Crystal record: SrCo2HfO6 (R-3c)

The starting structure is that of BaB2HfO6 (R3c), with B replaced by Co, and Ba replaced by Sr.

Method
VASP relaxed the atoms and the lattice in PBE+U, with PBE PAW potentials (O, Co, Sr_sv, Hf_pv), a 520 eV cutoff, Gaussian smearing of 0.05 eV, U = 3.32 eV on Co d and 5×5×5 k-points along the computed cell's own vectors. r2SCAN was run once at that geometry, with no U, from the same starting spins. The spins are collinear and spin–orbit coupling is left out, so no moment has an orbital part. An atom's moment is the part within a sphere round it, so the atoms' moments needn't add up to the cell's. In a test, such moments on V to Ni lay typically 0.2 to 0.4 μB from measured ordered moments. In a test, a search of spin orders like the one below ended with antiparallel spins for three in four known antiferromagnets, and with parallel ones for seven in eight ferromagnets.

Computing times, on virtual CPUs of a shared server
Method | k-points | Work | Runs | Total CPU time
PBE+U (VASP) | 5×5×5 | 1 cell of 20 atoms, relaxed | 15 | 5.3 h
r2SCAN (VASP) | 5×5×5 | 1 cell of 20 atoms, fixed geometry | 1 | 49 min
A total includes any relaxation, mostly from another method's geometry, and further runs for band edges, spin states, other properties or references, whose cells and meshes can differ.

The PBE+U formation energy is against the pure elements, each relaxed by the same method but with no U on Co. It includes the fitted corrections of Wang et al. (2021) that the Materials Project uses: −0.687 eV for each O and −1.638 eV for each Co. In a test on known compounds, such values lay typically 0.05 eV per atom from measured enthalpies, and over 0.18 in one case of ten. It doesn't show whether the crystal is stable against other compounds.

Structure
The crystal is trigonal (R-3c). Its 20-atom cell in fractional coordinates:
a, b, c = 5.469, 5.469, 11.776 Å; α, β, γ = 90°, 103.43°, 120°
O 0.4585 0.0421 0.1477
O 0.1056 0.4164 0.1477
O 0.7313 0.6892 0.1477
O 0.4585 0.9164 0.6477
O 0.7313 0.5421 0.6477
O 0.1056 0.1892 0.6477
O 0.2736 0.8132 0.3597
O 0.5464 0.4603 0.3597
O 0.8993 0.0861 0.3597
O 0.2736 0.9603 0.8597
O 0.8993 0.3132 0.8597
O 0.5464 0.5861 0.8597
Co 0.7749 0.3874 0.1623
Co 0.7749 0.8874 0.6623
Co 0.23 0.115 0.345
Co 0.23 0.615 0.845
Sr 0.0025 0.5012 0.5037
Sr 0.0025 0.0012 0.0037
Hf 0.5025 0.2512 0.7537
Hf 0.5025 0.7512 0.2537

Spin moments in μB, in the same order of atoms:
PBE+U: 0.23 0.23 0.23 0.23 0.23 0.23 −0.23 −0.23 −0.23 −0.23 −0.23 −0.23 2.97 2.97 −2.97 −2.97 0.00 0.00 0.00 0.00
r2SCAN: 0.27 0.27 0.27 0.27 0.27 0.27 −0.26 −0.26 −0.26 −0.26 −0.26 −0.26 2.92 2.92 −2.92 −2.92 0.00 0.00 0.00 0.00

Results
Property | Method and value
Net spin moment of the 20-atom cell | PBE+U gives 0.00 μB, r2SCAN gives 0.00 μB
Formation energy | PBE+U gives −2.415 eV/atom
Volume | PBE+U gives 14.69 Å³ per atom

In PBE+U the state given has antiparallel spins that cancel, and a gap at the computed k-points. Its spins started with sizes of 4 μB on Co. The crystal was first relaxed from a start with parallel spins, and two other patterns of signs were then tried at that geometry. The lower lay 28 meV per atom of Co below the first state, so it was relaxed in its turn and is the one given. The first had parallel spins, with a net moment of 16.00 μB for this cell. An order that wasn't tried may lie lower. The relaxation kept the symmetry of the atoms and their starting spins. Any distortions of under 0.02 Å were then averaged out. The crystal started in the space group R3c and ended in R-3c. That change may belong to this one state at 0 K, and need not be seen in a sample.